Relaxed structures: ZrTi3Se12

A uniaxial stress strained ZrTi3Se12 along [100]. Positive strain is tensile. Indices refer to the conventional cell of the ordered crystal (Cm). The atoms and the rest of the lattice relaxed, so that the only stress is the imposed one.

ZrTi3Se12 (Cm), relaxed in rev-vdW-DF2 (VASP):
{"group": "Cm", "cell": {"a": 10.603, "b": 7.141, "c": 10.127, "beta": 114.52}, "sites": [["Se", "2a", 0.0087, 0, 0.1711], ["Se", "2a", 0.0095, 0.5, 0.1678], ["Se", "2a", 0.2332, 0, 0.1747], ["Se", "2a", 0.2367, 0.5, 0.1786], ["Se", "2a", 0.2654, 0.5, 0.5482], ["Se", "2a", 0.2718, 0, 0.5481], ["Se", "4b", 0.0119, 0.2587, 0.8282], ["Se", "4b", 0.2473, 0.2587, 0.8326], ["Se", "4b", 0.4781, 0.2422, 0.4438], ["Ti", "2a", 0.0641, 0.5, 0.6623], ["Ti", "4b", 0.1859, 0.2499, 0.3391], ["Zr", "2a", 0.064, 0, 0.6617]]}

ZrTi3Se12 (Cm), -1% uniaxial strain along [100], relaxed in HSE06+D3 (VASP):
{"group": "Cm", "cell": {"a": 10.499, "b": 7.187, "c": 10.202, "beta": 113.26}, "sites": [["Se", "2a", 0.0191, 0, 0.1817], ["Se", "2a", 0.0198, 0.5, 0.1779], ["Se", "2a", 0.2381, 0, 0.1827], ["Se", "2a", 0.2419, 0.5, 0.1872], ["Se", "2a", 0.2637, 0.5, 0.5449], ["Se", "2a", 0.2708, 0, 0.5446], ["Se", "4b", 0.0095, 0.261, 0.8183], ["Se", "4b", 0.2333, 0.2605, 0.8269], ["Se", "4b", 0.4806, 0.2421, 0.4472], ["Ti", "2a", 0.059, 0.5, 0.6525], ["Ti", "4b", 0.1906, 0.25, 0.345], ["Zr", "2a", 0.0595, 0, 0.6536]]}

ZrTi3Se12 (Cm), -1% uniaxial strain along [100], relaxed in rev-vdW-DF2 (VASP):
{"group": "Cm", "cell": {"a": 10.497, "b": 7.145, "c": 10.113, "beta": 114.15}, "sites": [["Se", "2a", 0.0084, 0, 0.1695], ["Se", "2a", 0.009, 0.5, 0.1663], ["Se", "2a", 0.2357, 0, 0.1751], ["Se", "2a", 0.239, 0.5, 0.1791], ["Se", "2a", 0.2646, 0.5, 0.5474], ["Se", "2a", 0.2714, 0, 0.5473], ["Se", "4b", 0.0092, 0.2587, 0.8284], ["Se", "4b", 0.2484, 0.2587, 0.8332], ["Se", "4b", 0.4785, 0.2426, 0.4445], ["Ti", "2a", 0.0639, 0.5, 0.6632], ["Ti", "4b", 0.186, 0.2499, 0.3385], ["Zr", "2a", 0.064, 0, 0.6631]]}

ZrTi3Se12 (Cm), -1% uniaxial strain along [100], relaxed in r2SCAN+D3(BJ) (VASP):
{"group": "Cm", "cell": {"a": 10.569, "b": 7.222, "c": 10.076, "beta": 113.71}, "sites": [["Se", "2a", 0.0162, 0, 0.1735], ["Se", "2a", 0.0172, 0.5, 0.1702], ["Se", "2a", 0.2364, 0, 0.177], ["Se", "2a", 0.2401, 0.5, 0.1815], ["Se", "2a", 0.2647, 0.5, 0.5465], ["Se", "2a", 0.2708, 0, 0.5462], ["Se", "4b", 0.0114, 0.2601, 0.8242], ["Se", "4b", 0.236, 0.2595, 0.8343], ["Se", "4b", 0.4802, 0.2424, 0.4459], ["Ti", "2a", 0.0601, 0.5, 0.6554], ["Ti", "4b", 0.1893, 0.25, 0.3421], ["Zr", "2a", 0.0607, 0, 0.6566]]}

ZrTi3Se12 (Cm), -0.5% uniaxial strain along [100], relaxed in HSE06+D3 (VASP):
{"group": "Cm", "cell": {"a": 10.552, "b": 7.182, "c": 10.21, "beta": 113.38}, "sites": [["Se", "2a", 0.0195, 0, 0.1822], ["Se", "2a", 0.0204, 0.5, 0.1784], ["Se", "2a", 0.2375, 0, 0.1829], ["Se", "2a", 0.2414, 0.5, 0.1874], ["Se", "2a", 0.2639, 0.5, 0.5452], ["Se", "2a", 0.2708, 0, 0.5449], ["Se", "4b", 0.0103, 0.2609, 0.8184], ["Se", "4b", 0.2328, 0.2604, 0.8263], ["Se", "4b", 0.4804, 0.2419, 0.4469], ["Ti", "2a", 0.0589, 0.5, 0.6523], ["Ti", "4b", 0.1906, 0.25, 0.3453], ["Zr", "2a", 0.0593, 0, 0.6531]]}

ZrTi3Se12 (Cm), -0.5% uniaxial strain along [100], relaxed in rev-vdW-DF2 (VASP):
{"group": "Cm", "cell": {"a": 10.55, "b": 7.142, "c": 10.12, "beta": 114.36}, "sites": [["Se", "2a", 0.0084, 0, 0.1702], ["Se", "2a", 0.0091, 0.5, 0.1669], ["Se", "2a", 0.2344, 0, 0.1749], ["Se", "2a", 0.2378, 0.5, 0.1789], ["Se", "2a", 0.265, 0.5, 0.5478], ["Se", "2a", 0.2716, 0, 0.5477], ["Se", "4b", 0.0105, 0.2587, 0.8282], ["Se", "4b", 0.248, 0.2586, 0.8329], ["Se", "4b", 0.4783, 0.2424, 0.4442], ["Ti", "2a", 0.0641, 0.5, 0.6629], ["Ti", "4b", 0.1859, 0.2499, 0.3388], ["Zr", "2a", 0.0641, 0, 0.6625]]}

ZrTi3Se12 (Cm), -0.5% uniaxial strain along [100], relaxed in r2SCAN+D3(BJ) (VASP):
{"group": "Cm", "cell": {"a": 10.622, "b": 7.217, "c": 10.084, "beta": 113.89}, "sites": [["Se", "2a", 0.0163, 0, 0.174], ["Se", "2a", 0.0174, 0.5, 0.1706], ["Se", "2a", 0.2352, 0, 0.1771], ["Se", "2a", 0.2391, 0.5, 0.1815], ["Se", "2a", 0.2649, 0.5, 0.5468], ["Se", "2a", 0.2709, 0, 0.5466], ["Se", "4b", 0.0126, 0.26, 0.8244], ["Se", "4b", 0.2358, 0.2595, 0.8336], ["Se", "4b", 0.48, 0.2422, 0.4456], ["Ti", "2a", 0.0603, 0.5, 0.6552], ["Ti", "4b", 0.1892, 0.25, 0.3424], ["Zr", "2a", 0.0607, 0, 0.6561]]}

ZrTi3Se12 (Cm), +0.5% uniaxial strain along [100], relaxed in HSE06+D3 (VASP):
{"group": "Cm", "cell": {"a": 10.658, "b": 7.173, "c": 10.224, "beta": 113.77}, "sites": [["Se", "2a", 0.0195, 0, 0.1828], ["Se", "2a", 0.0207, 0.5, 0.1789], ["Se", "2a", 0.2351, 0, 0.1829], ["Se", "2a", 0.2394, 0.5, 0.1874], ["Se", "2a", 0.2645, 0.5, 0.5459], ["Se", "2a", 0.2709, 0, 0.5457], ["Se", "4b", 0.0128, 0.2606, 0.8189], ["Se", "4b", 0.2327, 0.2602, 0.8252], ["Se", "4b", 0.4799, 0.2415, 0.4461], ["Ti", "2a", 0.0592, 0.5, 0.6521], ["Ti", "4b", 0.1903, 0.25, 0.3458], ["Zr", "2a", 0.0593, 0, 0.6522]]}

ZrTi3Se12 (Cm), +0.5% uniaxial strain along [100], relaxed in rev-vdW-DF2 (VASP):
{"group": "Cm", "cell": {"a": 10.656, "b": 7.141, "c": 10.131, "beta": 114.67}, "sites": [["Se", "2a", 0.0091, 0, 0.1717], ["Se", "2a", 0.01, 0.5, 0.1684], ["Se", "2a", 0.2323, 0, 0.1746], ["Se", "2a", 0.236, 0.5, 0.1786], ["Se", "2a", 0.2657, 0.5, 0.5487], ["Se", "2a", 0.272, 0, 0.5486], ["Se", "4b", 0.0131, 0.2588, 0.828], ["Se", "4b", 0.2464, 0.2587, 0.8326], ["Se", "4b", 0.478, 0.242, 0.4434], ["Ti", "2a", 0.0641, 0.5, 0.6617], ["Ti", "4b", 0.186, 0.2499, 0.3394], ["Zr", "2a", 0.0639, 0, 0.6609]]}

ZrTi3Se12 (Cm), +0.5% uniaxial strain along [100], relaxed in r2SCAN+D3(BJ) (VASP):
{"group": "Cm", "cell": {"a": 10.729, "b": 7.209, "c": 10.096, "beta": 114.22}, "sites": [["Se", "2a", 0.0168, 0, 0.1745], ["Se", "2a", 0.0182, 0.5, 0.1712], ["Se", "2a", 0.2335, 0, 0.1773], ["Se", "2a", 0.2377, 0.5, 0.1817], ["Se", "2a", 0.2655, 0.5, 0.5475], ["Se", "2a", 0.2709, 0, 0.5473], ["Se", "4b", 0.0145, 0.2597, 0.8245], ["Se", "4b", 0.2351, 0.2593, 0.8328], ["Se", "4b", 0.4796, 0.2419, 0.4448], ["Ti", "2a", 0.0604, 0.5, 0.6549], ["Ti", "4b", 0.189, 0.25, 0.343], ["Zr", "2a", 0.0606, 0, 0.6552]]}

ZrTi3Se12 (Cm), +1% uniaxial strain along [100], relaxed in HSE06+D3 (VASP):
{"group": "Cm", "cell": {"a": 10.711, "b": 7.17, "c": 10.239, "beta": 113.97}, "sites": [["Se", "2a", 0.0194, 0, 0.1833], ["Se", "2a", 0.0208, 0.5, 0.1794], ["Se", "2a", 0.234, 0, 0.1833], ["Se", "2a", 0.2384, 0.5, 0.1877], ["Se", "2a", 0.2648, 0.5, 0.5462], ["Se", "2a", 0.271, 0, 0.546], ["Se", "4b", 0.014, 0.2604, 0.8187], ["Se", "4b", 0.2327, 0.2601, 0.8246], ["Se", "4b", 0.4796, 0.2413, 0.4458], ["Ti", "2a", 0.0594, 0.5, 0.6519], ["Ti", "4b", 0.1901, 0.25, 0.3462], ["Zr", "2a", 0.0594, 0, 0.6516]]}

ZrTi3Se12 (Cm), +1% uniaxial strain along [100], relaxed in rev-vdW-DF2 (VASP):
{"group": "Cm", "cell": {"a": 10.709, "b": 7.142, "c": 10.136, "beta": 114.82}, "sites": [["Se", "2a", 0.0094, 0, 0.1723], ["Se", "2a", 0.0105, 0.5, 0.1689], ["Se", "2a", 0.2316, 0, 0.1747], ["Se", "2a", 0.2354, 0.5, 0.1786], ["Se", "2a", 0.2661, 0.5, 0.5491], ["Se", "2a", 0.2722, 0, 0.549], ["Se", "4b", 0.0143, 0.2588, 0.8278], ["Se", "4b", 0.2454, 0.2587, 0.8326], ["Se", "4b", 0.4778, 0.2419, 0.443], ["Ti", "2a", 0.064, 0.5, 0.6611], ["Ti", "4b", 0.1861, 0.2499, 0.3397], ["Zr", "2a", 0.0637, 0, 0.66]]}

ZrTi3Se12 (Cm), +1% uniaxial strain along [100], relaxed in r2SCAN+D3(BJ) (VASP):
{"group": "Cm", "cell": {"a": 10.782, "b": 7.205, "c": 10.099, "beta": 114.35}, "sites": [["Se", "2a", 0.0172, 0, 0.1747], ["Se", "2a", 0.0187, 0.5, 0.1714], ["Se", "2a", 0.2328, 0, 0.1774], ["Se", "2a", 0.2371, 0.5, 0.1818], ["Se", "2a", 0.2657, 0.5, 0.5479], ["Se", "2a", 0.2709, 0, 0.5477], ["Se", "4b", 0.0151, 0.2596, 0.8245], ["Se", "4b", 0.2347, 0.2592, 0.8326], ["Se", "4b", 0.4795, 0.2417, 0.4445], ["Ti", "2a", 0.0604, 0.5, 0.6548], ["Ti", "4b", 0.189, 0.25, 0.3433], ["Zr", "2a", 0.0604, 0, 0.6547]]}

ZrTi3Se12 (Cm), +1% uniaxial strain along [100], other dimensions held, relaxed in HSE06+D3 (VASP):
{"group": "Cm", "cell": {"a": 10.711, "b": 7.178, "c": 10.233, "beta": 113.81}, "sites": [["Se", "2a", 0.0203, 0, 0.1836], ["Se", "2a", 0.0216, 0.5, 0.1797], ["Se", "2a", 0.2348, 0, 0.1835], ["Se", "2a", 0.2392, 0.5, 0.1879], ["Se", "2a", 0.2646, 0.5, 0.5461], ["Se", "2a", 0.2708, 0, 0.5459], ["Se", "4b", 0.0132, 0.2605, 0.8185], ["Se", "4b", 0.2318, 0.2602, 0.8243], ["Se", "4b", 0.4798, 0.2414, 0.4459], ["Ti", "2a", 0.059, 0.5, 0.6517], ["Ti", "4b", 0.1905, 0.25, 0.3463], ["Zr", "2a", 0.059, 0, 0.6515]]}

ZrTi3Se12 (Cm), +1% uniaxial strain along [100], other dimensions held, relaxed in rev-vdW-DF2 (VASP):
{"group": "Cm", "cell": {"a": 10.709, "b": 7.142, "c": 10.144, "beta": 114.73}, "sites": [["Se", "2a", 0.0099, 0, 0.1727], ["Se", "2a", 0.0109, 0.5, 0.1694], ["Se", "2a", 0.232, 0, 0.1751], ["Se", "2a", 0.2358, 0.5, 0.179], ["Se", "2a", 0.266, 0.5, 0.549], ["Se", "2a", 0.2721, 0, 0.5489], ["Se", "4b", 0.0139, 0.2588, 0.8275], ["Se", "4b", 0.2449, 0.2587, 0.8322], ["Se", "4b", 0.4779, 0.2419, 0.4431], ["Ti", "2a", 0.0638, 0.5, 0.6609], ["Ti", "4b", 0.1863, 0.2499, 0.3398], ["Zr", "2a", 0.0634, 0, 0.6598]]}

ZrTi3Se12 (Cm), +1% uniaxial strain along [100], other dimensions held, relaxed in r2SCAN+D3(BJ) (VASP):
{"group": "Cm", "cell": {"a": 10.782, "b": 7.213, "c": 10.104, "beta": 114.24}, "sites": [["Se", "2a", 0.0178, 0, 0.1752], ["Se", "2a", 0.0193, 0.5, 0.172], ["Se", "2a", 0.2333, 0, 0.1777], ["Se", "2a", 0.2376, 0.5, 0.1821], ["Se", "2a", 0.2656, 0.5, 0.5477], ["Se", "2a", 0.2708, 0, 0.5475], ["Se", "4b", 0.0147, 0.2597, 0.8242], ["Se", "4b", 0.2341, 0.2592, 0.832], ["Se", "4b", 0.4796, 0.2417, 0.4446], ["Ti", "2a", 0.0602, 0.5, 0.6546], ["Ti", "4b", 0.1893, 0.25, 0.3435], ["Zr", "2a", 0.0602, 0, 0.6546]]}
